Relaxed structures: PbS

In PbS, one Pb atom in 16 was replaced by In, Sn or Sb. All runs used one cell of 32 atoms, in which the atoms and the lattice relaxed.

In substituting for Pb in PbS (Fm-3m), 1 in 16, spin-polarized, relaxed in PBE (Quantum ESPRESSO):
{"group": "Im-3m", "cell": {"a": 11.995}, "sites": [["In", "2a", 0, 0, 0], ["Pb", "6b", 0, 0, 0.5], ["Pb", "24h", 0, 0.2496, 0.2496], ["S", "8c", 0.25, 0.25, 0.25], ["S", "12d", 0, 0.25, 0.5], ["S", "12e", 0, 0, 0.2448]]}

Sn substituting for Pb in PbS (Fm-3m), 1 in 16, relaxed in PBE (Quantum ESPRESSO):
{"group": "Im-3m", "cell": {"a": 12.012}, "sites": [["Pb", "6b", 0, 0, 0.5], ["Pb", "24h", 0, 0.2496, 0.2496], ["S", "8c", 0.25, 0.25, 0.25], ["S", "12d", 0, 0.25, 0.5], ["S", "12e", 0, 0, 0.2469], ["Sn", "2a", 0, 0, 0]]}

Sb substituting for Pb in PbS (Fm-3m), 1 in 16, relaxed in PBE (Quantum ESPRESSO):
{"group": "R3m", "cell": {"a": 17.002, "c": 10.437}, "sites": [["Pb", "9b", 0.0829, 0.1658, 0.6466], ["Pb", "9b", 0.1681, 0.3363, 0.3193], ["Pb", "9b", 0.1696, 0.0848, 0.3175], ["Pb", "18c", 0.0834, 0.4155, 0.6424], ["S", "3a", 0, 0, 0.4793], ["S", "9b", 0, 0.5, 0.4791], ["S", "9b", 0.0754, 0.1508, 0.1298], ["S", "9b", 0.1712, 0.0856, 0.8066], ["S", "18c", 0, 0.2501, 0.4769], ["Sb", "3a", 0, 0, 0.0007]]}
